Sc2InGaAl2N6 (P1)

This crystal was built from ScInAlN3 (Imm2; itself made from ScN by substitution) by replacing 50% of the In by Ga in an ordered pattern, then rearranging the Sc and In atoms into a pattern of space group P1.

Method
The geometry is from PBEsol (VASP, 520 eV cutoff). Single-point runs followed with the hybrid HSE06 (VASP).

Computing times, on virtual CPUs of a shared server
Method | k-points | One run
PBEsol (VASP) | 4×3×3 | 4.2 min on 4 CPUs
SCAN (VASP) | 4×3×3 | 3.3 min on 12 CPUs
HSE06 (VASP) | 2×2×2 | 7.6 min on 16 CPUs
One run is the wall time to compute the 24-atom cell from scratch, at fixed geometry with those k-points, plus any analysis of its bands, orbitals and charges, which differs between methods.

Structure
The crystal is triclinic (P1). Its primitive cell in POSCAR format:
Sc2InGaAl2N6
1.0
3.0502 4.358 -0.0039
-4.5725 2.1812 -4.6247
-4.5796 2.178 4.6303
N Al Sc In Ga
12 4 4 2 2
Direct
0.8735 0.2936 0.9567
0.3864 0.8015 0.448
0.6255 0.5482 0.198
0.1188 0.0506 0.7056
0.376 0.1354 0.1142
0.8795 0.6366 0.6071
0.1167 0.3878 0.3607
0.6278 0.8897 0.8681
0.8727 0.9476 0.3008
0.361 0.434 0.8073
0.6354 0.194 0.5607
0.1305 0.6959 0.0613
0.7524 0.9211 0.577
0.2453 0.4166 0.0829
0.9963 0.6653 0.3309
0.5028 0.1644 0.839
0.0036 0.9987 0.0008
0.7496 0.253 0.2489
0.7476 0.5836 0.9126
0.2506 0.0838 0.4185
0.4958 0.4969 0.4981
0.2519 0.7497 0.7521
0.9961 0.3219 0.6783
0.5042 0.8298 0.1723

Properties
Property | Method and value
Band gap (eV) | PBEsol gives 1.97, HSE06 gives 3.31
Formation energy (eV/atom) | PBEsol gives −1.059
Volume per atom (Å³) | PBEsol gives 10.25

In PBEsol the gap is indirect; the valence edge is mainly N p; the conduction edge is mainly Sc d.

Stability
At 0 K, the machine-learned potential PET-OMat-S finds no imaginary vibration in a supercell of 48 atoms. In PBEsol another ordering, of space group C2, lies 4 meV/atom lower.